Relaxed structures: VTaC2

The amount of Mo in VTaC2 was varied, by putting it in place of one V atom in cells of 28 and 16 atoms. In each cell the atoms and the lattice relaxed.

Mo substituting for V in VTaC2 (R-3m), 14.3% Mo, relaxed in PBE (VASP):
{"group": "R-3", "cell": {"a": 8.171, "c": 14.936}, "sites": [["C", "6c", 0, 0, 0.2461], ["C", "18f", 0.0468, 0.2377, 0.9126], ["C", "18f", 0.0488, 0.2425, 0.4195], ["Mo", "3b", 0, 0, 0.5], ["Ta", "3a", 0, 0, 0], ["Ta", "18f", 0.0487, 0.2391, 0.6673], ["V", "18f", 0.0466, 0.236, 0.1666]]}

Mo substituting for V in VTaC2 (R-3m), 25% Mo, relaxed in PBE (VASP):
{"group": "R-3m", "cell": {"a": 6.194, "c": 14.962}, "sites": [["C", "6c", 0, 0, 0.2537], ["C", "18h", 0.0048, 0.5024, 0.2528], ["Mo", "3a", 0, 0, 0], ["Ta", "3b", 0, 0, 0.5], ["Ta", "9d", 0, 0.5, 0.5], ["V", "9e", 0, 0.5, 0]]}

Mo substituting for V in VTaC2 (R-3m), 25% Mo, relaxed in r2SCAN (VASP):
{"group": "R-3m", "cell": {"a": 6.181, "c": 14.934}, "sites": [["C", "6c", 0, 0, 0.2534], ["C", "18h", 0.005, 0.5025, 0.2525], ["Mo", "3a", 0, 0, 0], ["Ta", "3b", 0, 0, 0.5], ["Ta", "9d", 0, 0.5, 0.5], ["V", "9e", 0, 0.5, 0]]}
